Triclinic BaAg2VSe3S from first principles

BaAg2VSe3S was built from BaAg2VS4 (I222) by replacing 75% of the S by Se in an ordered pattern.

The geometry is from PBEsol (GPAW, 500 eV cutoff). Single-point runs followed with r2SCAN (VASP). Values from the machine-learned potential SevenNet-l3i5 follow a separate relaxation.

Computing times, on virtual CPUs of a shared Intel Xeon server
Method | k-points | One run
PBEsol (GPAW) | 7×7×7 | 7.4 min on 8 CPUs
r2SCAN (VASP) | 7×7×7 | not given
HSE06 (VASP) | 4×4×4 | not given
SevenNet-l3i5 | n/a | under 1 s on 1 CPU
PBEsol+DMFT (w2dynamics) | 6×6×6 | not given
One run is the wall time to compute the 8-atom cell from scratch, at fixed geometry with those k-points, plus any analysis of its bands, orbitals and charges, which differs between methods. DMFT's k-points and times are for primitive cells, which can have fewer atoms, and one run covers its bands and all the iterations of its loop.

The formation energy's elemental references include the S8 molecule. The density of states is a broadened average over interpolated bands, and can be 20% or more from the value at the Fermi level itself. The spins were started parallel, and another order may lie lower.

The crystal is triclinic (P1). Its primitive cell in extended XYZ format, in Å:
8
Lattice="-3.325 3.5306 4.0255 3.325 -3.5903 4.078 3.3926 3.652 -4.078" pbc="T T T"
Se 1.302 2.328 -1.307
Se 1.272 4.921 1.246
Se 2.074 -1.536 5.391
S 2.097 1.438 2.657
V 3.117 0.044 4.014
Ag 0.208 -0.107 2.68
Ag 0.126 0.071 5.533
Ba -0.018 3.528 4.019

Property | PBEsol | SevenNet-l3i5 | r2SCAN
Formation energy (eV/atom) | −0.759 | −0.829 | n/a
Spin moment per atom (μB) | 0.13 | n/a | 0.13
Volume per atom (Å³) | 24.43 | 27.36 | n/a
Bulk modulus (GPa) | n/a | 25 | n/a
Density of states within 0.4 eV of E_F (states/eV per atom) | 0.32 | n/a | 0.22

It has no band gap in PBEsol, and the states at the Fermi level are mainly V d. Dynamical mean-field theory (PBEsol+DMFT in w2dynamics; U = 4.9 eV and J = 0.64 eV on V d; a static U of 3 eV on S p and 3 eV on Se p) describes the paramagnet at 600 K. Such results depend on U and J, and some true Mott insulators stay metals. The paramagnet is a metal whose quasiparticles are damped, so its mass enhancement is rough. It has a mass enhancement of 2.3 and unscreened d moments of up to 1.3 μB.

At 0 K, SevenNet-l3i5 finds no imaginary vibration in a supercell of 64 atoms.